Relaxed structures: Mg2AlBiO6

In Mg2AlBiO6, every Mg atom was replaced by Ca or Zn. Each began in the structure of Mg2AlBiO6, and the atoms and the lattice relaxed within its symmetry.

Mg2AlBiO6 (R3), relaxed in PBEsol (VASP):
{"group": "R3", "cell": {"a": 5.175, "c": 13.786}, "sites": [["Al", "3a", 0, 0, 0.4984], ["Bi", "3a", 0, 0, 0.0001], ["Mg", "3a", 0, 0, 0.2866], ["Mg", "3a", 0, 0, 0.7913], ["O", "9b", 0.0329, 0.6913, 0.561], ["O", "9b", 0.0481, 0.3803, 0.0678]]}

Mg2AlBiO6 (R3), relaxed in AM05 (Quantum ESPRESSO):
{"group": "R3", "cell": {"a": 5.19, "c": 13.832}, "sites": [["Al", "3a", 0, 0, 0.4984], ["Bi", "3a", 0, 0, 0.9998], ["Mg", "3a", 0, 0, 0.2867], ["Mg", "3a", 0, 0, 0.7911], ["O", "9b", 0.0336, 0.6918, 0.5611], ["O", "9b", 0.0483, 0.379, 0.0678]]}

Mg2AlBiO6 (R3), relaxed in SCAN+rVV10 (VASP):
{"group": "R3", "cell": {"a": 5.143, "c": 13.73}, "sites": [["Al", "3a", 0, 0, 0.5018], ["Bi", "3a", 0, 0, 0.9999], ["Mg", "3a", 0, 0, 0.2082], ["Mg", "3a", 0, 0, 0.713], ["O", "9b", 0.0076, 0.6427, 0.7725], ["O", "9b", 0.0471, 0.38, 0.2657]]}

Mg2AlBiO6 (R3), relaxed in LDA (SIESTA):
{"group": "R3", "cell": {"a": 5.174, "c": 13.687}, "sites": [["Al", "3a", 0, 0, 0.5006], ["Bi", "3a", 0, 0, 0.9974], ["Mg", "3a", 0, 0, 0.208], ["Mg", "3a", 0, 0, 0.7143], ["O", "9b", 0.0086, 0.6442, 0.7735], ["O", "9b", 0.0551, 0.3828, 0.2655]]}

Ca2AlBiO6 (R3), relaxed in PBEsol (VASP):
{"group": "R3", "cell": {"a": 5.536, "c": 13.47}, "sites": [["Al", "3a", 0, 0, 0.5017], ["Bi", "3a", 0, 0, 0.0022], ["Ca", "3a", 0, 0, 0.2399], ["Ca", "3a", 0, 0, 0.736], ["O", "9b", 0.0272, 0.4264, 0.2563], ["O", "9b", 0.083, 0.7428, 0.0962]]}

Zn2AlBiO6 (R3), relaxed in PBEsol (VASP):
{"group": "R3", "cell": {"a": 5.202, "c": 13.749}, "sites": [["Al", "3a", 0, 0, 0.4973], ["Bi", "3a", 0, 0, 0.9993], ["O", "9b", 0.032, 0.6962, 0.5642], ["O", "9b", 0.0491, 0.3757, 0.0716], ["Zn", "3a", 0, 0, 0.2764], ["Zn", "3a", 0, 0, 0.7822]]}

Zn2AlBiO6 (R3), relaxed in AM05 (Quantum ESPRESSO):
{"group": "R3", "cell": {"a": 5.206, "c": 13.78}, "sites": [["Al", "3a", 0, 0, 0.5028], ["Bi", "3a", 0, 0, 0.0009], ["O", "9b", 0.0027, 0.6377, 0.769], ["O", "9b", 0.0068, 0.2919, 0.595], ["Zn", "3a", 0, 0, 0.2178], ["Zn", "3a", 0, 0, 0.7238]]}

Zn2AlBiO6 (R3), relaxed in SCAN+rVV10 (VASP):
{"group": "R3", "cell": {"a": 5.183, "c": 13.679}, "sites": [["Al", "3a", 0, 0, 0.4973], ["Bi", "3a", 0, 0, 0.9991], ["O", "9b", 0.032, 0.6977, 0.5646], ["O", "9b", 0.0495, 0.3746, 0.0721], ["Zn", "3a", 0, 0, 0.2754], ["Zn", "3a", 0, 0, 0.7807]]}

Zn2AlBiO6 (R3), relaxed in LDA (SIESTA):
{"group": "R3", "cell": {"a": 5.185, "c": 13.583}, "sites": [["Al", "3a", 0, 0, 0.5009], ["Bi", "3a", 0, 0, 0.9974], ["O", "9b", 0.0053, 0.6421, 0.7712], ["O", "9b", 0.0533, 0.3831, 0.263], ["Zn", "3a", 0, 0, 0.2145], ["Zn", "3a", 0, 0, 0.722]]}
